Relaxed structures: Ba2SrTaO6

In Ba2SrTaO6, one Sr atom in 4 was replaced by Na or K. All runs used one cell of 40 atoms, in which the atoms and the lattice relaxed.

Na substituting for Sr in Ba2SrTaO6 (P21/c), 1 in 4, relaxed in r2SCAN:
{"group": "P-1", "cell": {"a": 8.639, "b": 8.662, "c": 10.518, "alpha": 114.03, "beta": 113.41, "gamma": 90.59}, "sites": [["Ba", "2i", 0.1272, 0.629, 0.2609], ["Ba", "2i", 0.1292, 0.145, 0.2589], ["Ba", "2i", 0.3494, 0.3778, 0.7374], ["Ba", "2i", 0.3562, 0.8483, 0.7437], ["Na", "1g", 0, 0.5, 0.5], ["O", "2i", 0.0054, 0.2396, 0.5215], ["O", "2i", 0.0428, 0.7992, 0.036], ["O", "2i", 0.1097, 0.6656, 0.7746], ["O", "2i", 0.1654, 0.09, 0.722], ["O", "2i", 0.196, 0.9828, 0.4443], ["O", "2i", 0.1964, 0.5023, 0.9519], ["O", "2i", 0.2843, 0.5042, 0.5269], ["O", "2i", 0.3013, 0.9918, 0.0384], ["O", "2i", 0.3589, 0.43, 0.2761], ["O", "2i", 0.393, 0.8011, 0.2233], ["O", "2i", 0.4491, 0.7083, 0.953], ["O", "2i", 0.4804, 0.2516, 0.4514], ["Sr", "1f", 0.5, 0, 0.5], ["Sr", "2i", 0.2514, 0.25, 0.9984], ["Ta", "1b", 0, 0, 0.5], ["Ta", "1h", 0.5, 0.5, 0.5], ["Ta", "2i", 0.2539, 0.7544, 0.0109]]}

Na substituting for Sr in Ba2SrTaO6 (P21/c), 1 in 4, relaxed in PBEsol:
{"group": "P-1", "cell": {"a": 8.584, "b": 8.605, "c": 10.455, "alpha": 65.96, "beta": 66.16, "gamma": 89.79}, "sites": [["Ba", "2i", 0.1289, 0.1221, 0.7433], ["Ba", "2i", 0.138, 0.6107, 0.7427], ["Ba", "2i", 0.3442, 0.865, 0.2611], ["Ba", "2i", 0.3522, 0.3988, 0.2587], ["Na", "1g", 0, 0.5, 0.5], ["O", "2i", 0.0037, 0.2139, 0.5292], ["O", "2i", 0.0442, 0.7426, 0.9576], ["O", "2i", 0.1066, 0.6017, 0.2228], ["O", "2i", 0.1702, 0.134, 0.2777], ["O", "2i", 0.1954, 0.9494, 0.0515], ["O", "2i", 0.1955, 0.9485, 0.5574], ["O", "2i", 0.29, 0.54, 0.4634], ["O", "2i", 0.3066, 0.5535, 0.9481], ["O", "2i", 0.3452, 0.3522, 0.7241], ["O", "2i", 0.3932, 0.9298, 0.7764], ["O", "2i", 0.4475, 0.7434, 0.0504], ["O", "2i", 0.4941, 0.7014, 0.5478], ["Sr", "1f", 0.5, 0, 0.5], ["Sr", "2i", 0.2527, 0.25, 0.0013], ["Ta", "1b", 0, 0, 0.5], ["Ta", "1h", 0.5, 0.5, 0.5], ["Ta", "2i", 0.2533, 0.7559, 0.9897]]}

K substituting for Sr in Ba2SrTaO6 (P21/c), 1 in 4, relaxed in r2SCAN:
40
Lattice="6.1688 6.1944 -0.0163 -6.1519 6.178 -0.0137 -6.0841 -0.0291 8.6966" pbc="T T T"
Sr 0.021 6.153 0.032
Ta -3.069 9.29 0.053
O 1.565 8.043 0.287
O -4.292 4.638 0.37
O -4.581 8.023 0.398
O 1.906 4.633 0.56
O -2.529 2.933 1.809
O -2.515 9.071 1.957
Ba 0.127 9.531 2.143
Ba 0.051 3.213 2.248
Ba -3.103 6.322 2.156
Ba 3.05 6.448 2.226
O -0.497 5.897 2.434
O -6.595 6.172 2.393
O 1.108 7.753 3.807
O -4.57 5.03 3.934
O 1.64 5.029 4.035
O -4.975 7.784 4.058
K -3.044 3.08 4.346
Ta -6.119 6.17 4.34
Ta 0.042 6.178 4.34
Sr -3.035 9.268 4.333
O -7.26 4.555 4.619
O -1.557 7.33 4.641
O -7.669 7.309 4.748
O -1.029 4.604 4.868
O 0.578 6.46 6.244
O -5.643 6.172 6.287
Ba -6.136 2.949 6.445
Ba -2.967 5.904 6.451
Ba -9.137 6.022 6.527
Ba -6.199 9.003 6.519
O -3.559 9.471 6.707
O -3.556 3.225 6.884
O -1.825 7.725 8.115
O -7.658 4.317 8.281
O -7.946 7.703 8.315
O -7.636 10.493 8.375
Sr 0.06 6.203 8.646
Ta -3.001 9.246 8.61

K substituting for Sr in Ba2SrTaO6 (P21/c), 1 in 4, relaxed in PBEsol:
40
Lattice="6.1039 6.1727 -0.0187 -6.0859 6.1551 -0.0083 -6.0249 -0.0276 8.6291" pbc="T T T"
Sr 0.02 6.132 0.04
Ta -3.036 9.258 0.057
O 1.518 8.036 0.298
O 1.525 1.86 0.429
O -4.221 4.644 0.4
O 1.901 4.635 0.597
O -2.469 2.876 1.798
O -2.452 9.008 1.95
Ba -3.088 6.34 2.149
Ba 0.136 9.531 2.121
Ba 0.061 3.228 2.223
Ba 3.009 6.45 2.216
O -0.53 5.84 2.415
O -6.548 6.106 2.369
O 1.082 7.734 3.73
O -4.495 5.028 3.904
O 1.644 5.024 3.99
O -4.937 7.773 3.993
K -3.014 3.07 4.313
Ta -6.057 6.148 4.31
Ta 0.039 6.158 4.305
Sr -3.004 9.235 4.301
O -7.175 4.523 4.627
O -1.567 7.29 4.619
O -7.618 7.268 4.715
O -1.004 4.579 4.876
O 0.606 6.474 6.194
O -5.564 6.192 6.251
Ba -6.087 2.914 6.406
Ba -2.933 5.864 6.392
Ba -9.025 5.957 6.471
Ba -6.146 8.94 6.48
O -3.558 9.462 6.651
O -3.558 3.265 6.83
O -1.825 7.68 8.011
O -7.553 4.282 8.198
O -7.892 7.654 8.22
O -7.527 10.434 8.302
Ta -2.973 9.212 8.544
Sr 0.057 6.183 8.569
